Relaxed structures: In3AsSb2

In In3AsSb2, one As atom in 4 was replaced by Ge or Se. All runs used one cell of 24 atoms, in which the atoms and the lattice relaxed.

Ge substituting for As in In3AsSb2 (P3m1), 1 in 4, relaxed in PBEsol (VASP):
{"group": "P3m1", "cell": {"a": 9.003, "c": 11.086}, "sites": [["As", "3d", 0.5009, 0.0019, 0.4134], ["Ge", "1a", 0, 0, 0.4144], ["In", "1a", 0, 0, 0.6494], ["In", "1b", "1/3", "2/3", 0.3487], ["In", "1c", "2/3", "1/3", 0.9938], ["In", "3d", 0.0026, 0.5013, 0.6512], ["In", "3d", 0.1663, 0.3326, 0.0008], ["In", "3d", 0.3267, 0.1633, 0.3492], ["Sb", "1b", "1/3", "2/3", 0.0925], ["Sb", "1c", "2/3", "1/3", 0.7412], ["Sb", "3d", 0.166, 0.332, 0.7471], ["Sb", "3d", 0.3365, 0.1683, 0.0916]]}

Se substituting for As in In3AsSb2 (P3m1), 1 in 4, relaxed in PBEsol (VASP):
{"group": "P3m1", "cell": {"a": 9.096, "c": 11.029}, "sites": [["As", "3d", 0.0019, 0.5009, 0.4151], ["In", "1a", 0, 0, 0.6616], ["In", "1b", "1/3", "2/3", 0.3449], ["In", "1c", "2/3", "1/3", 0.0031], ["In", "3d", 0.1668, 0.3337, 0.999], ["In", "3d", 0.3442, 0.1721, 0.346], ["In", "3d", 0.5013, 0.0027, 0.6543], ["Sb", "1b", "1/3", "2/3", 0.0879], ["Sb", "1c", "2/3", "1/3", 0.7467], ["Sb", "3d", 0.168, 0.336, 0.743], ["Sb", "3d", 0.3315, 0.1658, 0.0892], ["Se", "1a", 0, 0, 0.4158]]}
